Magnetic moments of Sc2TiFe2Ge3 (Cmcm)

The starting structure is that of Sc3Fe2Si3 (Cmcm), with Si replaced by Ge, and the Sc on one of its sites replaced by Ti.

Method
VASP relaxed the atoms and the lattice in PBE, with PBE PAW potentials (Sc_sv, Ti_pv, Fe_pv, Ge_d), a 520 eV cutoff, Gaussian smearing of 0.1 eV and 7×7×2 k-points along the computed cell's own vectors. The spins are collinear and spin–orbit coupling is left out, so no moment has an orbital part. An atom's moment is the part within a sphere round it, so the atoms' moments needn't add up to the cell's.

Computing times, on virtual CPUs of a shared Intel Xeon server
Method | k-points | Work | Runs | Total CPU time
PBE (VASP) | 7×7×2 | 1 cell of 16 atoms, relaxed | 4 | 3.8 h
A total includes any relaxation, mostly from another method's geometry, and further runs for band edges, spin states, other properties or references, whose cells and meshes can differ.

The PBE formation energy is against the pure elements, each relaxed by the same method, and has no fitted corrections. In a test on known compounds, such values lay typically 0.05 eV per atom from measured enthalpies, and over 0.18 in one case of ten. It doesn't show whether the crystal is stable against other compounds.

Structure
The crystal is orthorhombic (Cmcm). Its 16-atom cell in POSCAR format:
Sc2TiFe2Ge3
1.0
1.998 -5.0307 0
1.998 5.0307 0
0 0 12.7861
Sc Ti Fe Ge
4 2 4 6
Direct
0.9239 0.0761 0.6128
0.9239 0.0761 0.8872
0.0761 0.9239 0.1128
0.0761 0.9239 0.3872
0.6595 0.3405 0.75
0.3405 0.6595 0.25
0.7834 0.2166 0.0866
0.2166 0.7834 0.5866
0.7834 0.2166 0.4134
0.2166 0.7834 0.9134
0.6598 0.3402 0.25
0.3841 0.6159 0.4537
0.3841 0.6159 0.0463
0.6159 0.3841 0.5463
0.3402 0.6598 0.75
0.6159 0.3841 0.9537

Spin moments in μB, in the same order of atoms:
PBE: 0.00 0.00 0.00 0.00 0.00 0.00 0.00 0.00 0.00 0.00 0.00 0.00 0.00 0.00 0.00 0.00

Results
Net spin moment of the 16-atom cell: PBE gives 0.02 μB
Formation energy: PBE gives −0.560 eV/atom
Volume: PBE gives 16.06 Å³ per atom

In PBE the state given has no atom with a moment of 0.1 μB or more, and no gap or one of under 0.1 eV. Its spins started with sizes of 3 μB on Fe. The crystal was first relaxed from a start with parallel spins, and two other patterns of signs were then tried at that geometry. Both ended with much the same moments as the first. An order that wasn't tried may lie lower. The relaxation kept the symmetry of the atoms and their starting spins. Any distortions of under 0.02 Å were then averaged out.